Relaxed structures: Ca2SnGeF8

Hydrostatic pressure was applied to Ca2SnGeF8. The atoms and the lattice relaxed at each pressure.

Ca2SnGeF8 (P4mm), unstable to distortion according to a learned potential, relaxed in rVV10 (Quantum ESPRESSO):
{"group": "P4mm", "cell": {"a": 4.204, "c": 9.685}, "sites": [["Ca", "1a", 0, 0, 0.6115], ["Ca", "1b", 0.5, 0.5, 0.3911], ["F", "1a", 0, 0, 0.337], ["F", "1b", 0.5, 0.5, 0.6569], ["F", "2c", 0, 0.5, 0.1949], ["F", "2c", 0, 0.5, 0.4969], ["F", "2c", 0, 0.5, 0.7987], ["Ge", "1a", 0, 0, 0.1436], ["Sn", "1b", 0.5, 0.5, 0.8792]]}

Ca2SnGeF8 (P4mm), unstable to distortion according to a learned potential, relaxed in LDA (SIESTA):
{"group": "P4mm", "cell": {"a": 4.094, "c": 9.356}, "sites": [["Ca", "1a", 0, 0, 0.6143], ["Ca", "1b", 0.5, 0.5, 0.3884], ["F", "1a", 0, 0, 0.3371], ["F", "1b", 0.5, 0.5, 0.6573], ["F", "2c", 0, 0.5, 0.1953], ["F", "2c", 0, 0.5, 0.497], ["F", "2c", 0, 0.5, 0.7979], ["Ge", "1a", 0, 0, 0.1365], ["Sn", "1b", 0.5, 0.5, 0.8859]]}

Ca2SnGeF8 (P4mm), at 1 GPa, relaxed in r2SCAN+rVV10 (our DFT code):
{"group": "P4mm", "cell": {"a": 4.103, "c": 9.55}, "sites": [["Ca", "1a", 0, 0, 0.6148], ["Ca", "1b", 0.5, 0.5, 0.3847], ["F", "1a", 0, 0, 0.3322], ["F", "1b", 0.5, 0.5, 0.6617], ["F", "2c", 0, 0.5, 0.1962], ["F", "2c", 0, 0.5, 0.4965], ["F", "2c", 0, 0.5, 0.7998], ["Ge", "1a", 0, 0, 0.1396], ["Sn", "1b", 0.5, 0.5, 0.8821]]}

Ca2SnGeF8 (P4mm), at 1 GPa, relaxed in rVV10 (Quantum ESPRESSO):
{"group": "P4mm", "cell": {"a": 4.188, "c": 9.524}, "sites": [["Ca", "1a", 0, 0, 0.6135], ["Ca", "1b", 0.5, 0.5, 0.3895], ["F", "1a", 0, 0, 0.3355], ["F", "1b", 0.5, 0.5, 0.6584], ["F", "2c", 0, 0.5, 0.1916], ["F", "2c", 0, 0.5, 0.4966], ["F", "2c", 0, 0.5, 0.8016], ["Ge", "1a", 0, 0, 0.1391], ["Sn", "1b", 0.5, 0.5, 0.8844]]}

Ca2SnGeF8 (P4mm), at 1 GPa, relaxed in LDA (SIESTA):
{"group": "P4mm", "cell": {"a": 4.081, "c": 9.216}, "sites": [["Ca", "1a", 0, 0, 0.6163], ["Ca", "1b", 0.5, 0.5, 0.3871], ["F", "1a", 0, 0, 0.3354], ["F", "1b", 0.5, 0.5, 0.6586], ["F", "2c", 0, 0.5, 0.1922], ["F", "2c", 0, 0.5, 0.4969], ["F", "2c", 0, 0.5, 0.8008], ["Ge", "1a", 0, 0, 0.1321], ["Sn", "1b", 0.5, 0.5, 0.8907]]}

Ca2SnGeF8 (P4mm), at 2 GPa, relaxed in r2SCAN+rVV10 (our DFT code):
{"group": "P4mm", "cell": {"a": 4.088, "c": 9.425}, "sites": [["Ca", "1a", 0, 0, 0.6164], ["Ca", "1b", 0.5, 0.5, 0.3835], ["F", "1a", 0, 0, 0.3308], ["F", "1b", 0.5, 0.5, 0.6627], ["F", "2c", 0, 0.5, 0.1937], ["F", "2c", 0, 0.5, 0.4965], ["F", "2c", 0, 0.5, 0.8021], ["Ge", "1a", 0, 0, 0.136], ["Sn", "1b", 0.5, 0.5, 0.886]]}

Ca2SnGeF8 (P4mm), at 2 GPa, relaxed in rVV10 (Quantum ESPRESSO):
{"group": "P4mm", "cell": {"a": 4.171, "c": 9.392}, "sites": [["Ca", "1a", 0, 0, 0.6158], ["Ca", "1b", 0.5, 0.5, 0.3882], ["F", "1a", 0, 0, 0.3332], ["F", "1b", 0.5, 0.5, 0.6598], ["F", "2c", 0, 0.5, 0.1887], ["F", "2c", 0, 0.5, 0.4968], ["F", "2c", 0, 0.5, 0.8044], ["Ge", "1a", 0, 0, 0.1344], ["Sn", "1b", 0.5, 0.5, 0.8889]]}

Ca2SnGeF8 (P4mm), at 2 GPa, relaxed in LDA (SIESTA):
{"group": "P4mm", "cell": {"a": 4.069, "c": 9.105}, "sites": [["Ca", "1a", 0, 0, 0.6178], ["Ca", "1b", 0.5, 0.5, 0.386], ["F", "1a", 0, 0, 0.3342], ["F", "1b", 0.5, 0.5, 0.6595], ["F", "2c", 0, 0.5, 0.1901], ["F", "2c", 0, 0.5, 0.4968], ["F", "2c", 0, 0.5, 0.8028], ["Ge", "1a", 0, 0, 0.1287], ["Sn", "1b", 0.5, 0.5, 0.8943]]}

Ca2SnGeF8 (P4mm), at 3 GPa, relaxed in r2SCAN+rVV10 (our DFT code):
{"group": "P4mm", "cell": {"a": 4.075, "c": 9.323}, "sites": [["Ca", "1a", 0, 0, 0.6178], ["Ca", "1b", 0.5, 0.5, 0.3826], ["F", "1a", 0, 0, 0.3299], ["F", "1b", 0.5, 0.5, 0.6634], ["F", "2c", 0, 0.5, 0.1919], ["F", "2c", 0, 0.5, 0.4964], ["F", "2c", 0, 0.5, 0.8038], ["Ge", "1a", 0, 0, 0.1331], ["Sn", "1b", 0.5, 0.5, 0.8891]]}

Ca2SnGeF8 (P4mm), at 3 GPa, relaxed in rVV10 (Quantum ESPRESSO):
{"group": "P4mm", "cell": {"a": 4.157, "c": 9.288}, "sites": [["Ca", "1a", 0, 0, 0.6172], ["Ca", "1b", 0.5, 0.5, 0.387], ["F", "1a", 0, 0, 0.3321], ["F", "1b", 0.5, 0.5, 0.6607], ["F", "2c", 0, 0.5, 0.1869], ["F", "2c", 0, 0.5, 0.4967], ["F", "2c", 0, 0.5, 0.8062], ["Ge", "1a", 0, 0, 0.1313], ["Sn", "1b", 0.5, 0.5, 0.8921]]}

Ca2SnGeF8 (P4mm), at 3 GPa, relaxed in LDA (SIESTA):
{"group": "P4mm", "cell": {"a": 4.057, "c": 9.022}, "sites": [["Ca", "1a", 0, 0, 0.6189], ["Ca", "1b", 0.5, 0.5, 0.3851], ["F", "1a", 0, 0, 0.3333], ["F", "1b", 0.5, 0.5, 0.6602], ["F", "2c", 0, 0.5, 0.1887], ["F", "2c", 0, 0.5, 0.4968], ["F", "2c", 0, 0.5, 0.8042], ["Ge", "1a", 0, 0, 0.1261], ["Sn", "1b", 0.5, 0.5, 0.897]]}

Ca2SnGeF8 (P4mm), at 4 GPa, relaxed in r2SCAN+rVV10 (our DFT code):
{"group": "P4mm", "cell": {"a": 4.063, "c": 9.235}, "sites": [["Ca", "1a", 0, 0, 0.6188], ["Ca", "1b", 0.5, 0.5, 0.3817], ["F", "1a", 0, 0, 0.3292], ["F", "1b", 0.5, 0.5, 0.6639], ["F", "2c", 0, 0.5, 0.1905], ["F", "2c", 0, 0.5, 0.4964], ["F", "2c", 0, 0.5, 0.8051], ["Ge", "1a", 0, 0, 0.1307], ["Sn", "1b", 0.5, 0.5, 0.8916]]}

Ca2SnGeF8 (P4mm), at 4 GPa, relaxed in rVV10 (Quantum ESPRESSO):
{"group": "P4mm", "cell": {"a": 4.144, "c": 9.2}, "sites": [["Ca", "1a", 0, 0, 0.6182], ["Ca", "1b", 0.5, 0.5, 0.386], ["F", "1a", 0, 0, 0.3317], ["F", "1b", 0.5, 0.5, 0.661], ["F", "2c", 0, 0.5, 0.1859], ["F", "2c", 0, 0.5, 0.4966], ["F", "2c", 0, 0.5, 0.8072], ["Ge", "1a", 0, 0, 0.1292], ["Sn", "1b", 0.5, 0.5, 0.8944]]}

Ca2SnGeF8 (P4mm), at 4 GPa, relaxed in LDA (SIESTA):
{"group": "P4mm", "cell": {"a": 4.046, "c": 8.947}, "sites": [["Ca", "1a", 0, 0, 0.6199], ["Ca", "1b", 0.5, 0.5, 0.3842], ["F", "1a", 0, 0, 0.3325], ["F", "1b", 0.5, 0.5, 0.6607], ["F", "2c", 0, 0.5, 0.1875], ["F", "2c", 0, 0.5, 0.4967], ["F", "2c", 0, 0.5, 0.8055], ["Ge", "1a", 0, 0, 0.1239], ["Sn", "1b", 0.5, 0.5, 0.8993]]}
